Crystal record: In3BP4 (Amm2)

In3BP4 was modelled from Ga3BP4 (Amm2; itself made from GaP by substitution) by replacing Ga by In.

We optimised the atoms and lattice with plane-wave r2SCAN in our DFT code, keeping the symmetry. We then ran the hybrid HSE06 (VASP) on the result. For comparison we relaxed it with PBEsol (our DFT code).

Computing times, on virtual CPUs of a shared AMD EPYC server
Method | k-points | One run
r2SCAN (our DFT code) | 7×4×4 | 40 s on 1 CPU
PBEsol (our DFT code) | 7×4×4 | 26 s on 1 CPU
r2SCAN+D3(BJ) (GPAW) | 7×4×4 | not given
HISS (our DFT code) | 4×2×2 | 38 s on 1 CPU
HSE06 (VASP) | 4×2×2 | not given
One run is the wall time to compute the 8-atom cell from scratch, at fixed geometry with those k-points, plus any analysis of its bands, orbitals and charges, which differs between methods.

A machine-learned potential finds that this structure, once disturbed, distorts and gains at least 26 meV per atom. The formation energy's elemental references include orthorhombic P.

Property | Method and value
Band gap (eV) | r2SCAN gives 0.33, HSE06 gives 0.73, PBEsol gives 0.08
Formation energy (eV/atom) | r2SCAN gives −0.101, PBEsol gives 0.015
Volume per atom (Å³) | r2SCAN gives 21.92, PBEsol gives 21.51
Bulk modulus (GPa) | PBEsol gives 75

In r2SCAN the gap is direct; the valence edge is mainly P p. The hybrid HISS in our DFT code disagrees on the band gap, giving 0.99 eV.

At 0 K, PBEsol finds no imaginary vibration at the zone centre.

{"space_group": "Amm2 (No. 38)", "abc_angstrom": [3.944, 7.886, 11.276], "angles": [90, 90, 90], "sites": [["B", "2a", 0, 0, 0.0063], ["P", "2b", 0.5, 0, 0.3762], ["P", "4d", 0, 0.2131, 0.1078], ["P", "2b", 0.5, 0, 0.9008], ["In", "4e", 0.5, 0.2513, 0.2485], ["In", "2a", 0, 0, 0.504]]}